Relaxed structures: Zr5Al2C3

One point defect at a time was put into Zr5Al2C3: C-on-Al antisite; B interstitial. The perfect cell has 30 atoms. Its lattice was held, and the atoms relaxed.

A neutral C-on-Al antisite in Zr5Al2C3 (C2/m), 30-atom cell, relaxed in PBEsol:
30
Lattice="4.9516 2.8585 0.0004 0.0002 -5.7175 0.0004 -1.6525 -0.9517 -17.14" pbc="T T T"
Zr 1.616 -2.877 -15.961
Zr -0.031 -0.016 -15.975
Zr 3.266 -0.018 -15.961
Al -0.025 -1.919 -13.548
Al 3.276 -1.918 -13.548
Al 1.621 0.937 -13.547
Zr 1.627 -2.872 -11.109
Zr -0.023 -0.012 -11.105
Zr 3.277 -0.012 -11.108
C -0.023 -3.824 -9.923
C 1.627 -0.965 -9.923
C 3.279 1.894 -9.916
Zr -0.021 -1.918 -8.512
Zr 3.279 -1.916 -8.511
Zr 1.628 0.941 -8.507
C 1.612 -2.854 -7.089
C -0.011 -0.005 -7.097
C 3.285 -0.034 -7.089
Zr -0.03 -3.836 -5.913
Zr 1.613 -0.965 -5.913
Zr 3.269 1.889 -5.889
C 2.746 -4.131 -3.64
Al 3.165 -2.072 -3.623
Al -0.213 -1.941 -3.624
Zr 3.263 1.884 -1.373
Zr -0.041 -3.844 -1.35
Zr 1.602 -0.973 -1.349
C 1.609 -2.862 -0.097
C 3.277 -0.035 -0.097
C 4.921 2.841 -0.082

A neutral B interstitial in Zr5Al2C3 (C2/m), 30-atom cell, relaxed in PBEsol:
31
Lattice="4.9516 2.8585 0.0004 0.0002 -5.7175 0.0004 -1.6525 -0.9517 -17.14" pbc="T T T"
Zr -0.017 -5.708 -15.975
Zr 1.649 -2.875 -15.975
Zr 3.314 0.009 -15.974
Al 1.648 -4.763 -13.579
Al 0.001 -1.904 -13.579
Al 3.299 -1.907 -13.579
Zr 1.65 -2.859 -11.177
Zr -0.001 0.001 -11.177
Zr 3.301 0.001 -11.175
C -0.003 -3.81 -9.994
C 1.652 -0.951 -9.995
C 3.3 1.904 -9.994
Zr 1.643 -4.76 -8.577
Zr 0.006 -1.901 -8.578
Zr 3.3 -1.913 -8.577
C 1.65 -2.858 -7.181
C -0.001 0 -7.181
C 3.3 0 -7.203
Zr -0.03 -3.794 -5.98
Zr 1.679 -0.936 -5.981
Zr 3.3 1.872 -5.98
Al 1.457 -4.654 -3.675
Al 3.299 -2.129 -3.675
Al 0.193 -1.793 -3.675
B 3.301 0 -3.423
Zr -0.046 -3.785 -1.369
Zr 1.697 -0.926 -1.369
Zr 3.301 1.852 -1.369
C 1.651 -2.859 -0.087
C 0 0 -0.088
C 3.301 0 -0.045
